Computed properties of Ti3Pt4 (I4/mmm)

This crystal was built from Ti3Cu4 (I4/mmm) by replacing Cu by Pt.

Our DFT code relaxed the cell in r2SCAN, with our DFT code's soft PAW datasets, plane waves to 500 eV, Gaussian smearing of 0.1 eV. A copy was also relaxed with the hybrid HSE06 (our DFT code) and PBEsol (our DFT code).

Computing times, on virtual CPUs of a shared AMD EPYC server
Method | k-points | One run
r2SCAN (our DFT code) | 12×12×12 | 1.7 min on 1 CPU
PBEsol (our DFT code) | 12×12×12 | 65 s on 1 CPU
r2SCAN+rVV10 (our DFT code) | 12×12×12 | 53 s on 1 CPU
HSE06 (our DFT code) | 10×10×10 | 32 s on 16 CPUs
HISS (our DFT code) | 10×10×10 | 34 s on 16 CPUs
PBEsol+DMFT (w2dynamics) | 10×10×10 | not given
One run is the wall time to compute the 7-atom cell from scratch, at fixed geometry with those k-points, plus any analysis of its bands, orbitals and charges, which differs between methods. DMFT's k-points and times are for primitive cells, which can have fewer atoms, and one run covers its bands and all the iterations of its loop.

HSE06 tends to make a metal's bands too wide and its moments too large, so a GGA is often nearer to measurement. The density of states is a broadened average over interpolated bands, and can be 20% or more from the value at the Fermi level itself.

The crystal is tetragonal (I4/mmm). Its primitive cell in POSCAR format:
Ti3Pt4
1.0
0 -3.3466 0
-3.3466 0 0
1.6733 -1.6733 -9.9494
Ti Pt
3 4
Direct
0 0 0
0.2967 0.7033 0.4065
0.7033 0.2967 0.5935
0.1518 0.8482 0.6963
0.8482 0.1518 0.3037
0.432 0.568 0.136
0.568 0.432 0.864

At 0 K, r2SCAN finds no imaginary vibration at the zone centre, though the machine-learned potential PET-OMat-S finds it unstable, with imaginary vibration in a supercell of 28 atoms (down to 32i cm⁻¹).

Property | Method and value
Formation energy (eV/atom) | r2SCAN gives −0.900, HSE06 gives −0.969, PBEsol gives −0.821
Volume per atom (Å³) | r2SCAN gives 15.92, HSE06 gives 15.80, PBEsol gives 15.56
Bulk modulus (GPa) | PBEsol gives 196
Density of states at E_F (states/eV per atom) | r2SCAN gives 0.68, HSE06 gives 0.44, PBEsol gives 0.78
Shear modulus (GPa) | PBEsol gives 62
Highest phonon at Γ (cm⁻¹) | r2SCAN gives 276, PBEsol gives 272

It has no band gap in r2SCAN. It has none in HSE06 or HISS either. GAM in the program VASP disagrees on the density of states at E_F, giving 1.06 states/eV per atom. The force field EAM has no result, as it relaxes the crystal to another structure. Dynamical mean-field theory (PBEsol+DMFT in w2dynamics; U = 3.7 eV and J = 0.57 eV on Ti d) describes the paramagnet at 600 K. Such results depend on U and J. The paramagnet is a Fermi liquid. It has a mass enhancement of 1.1 and no large unscreened d moment.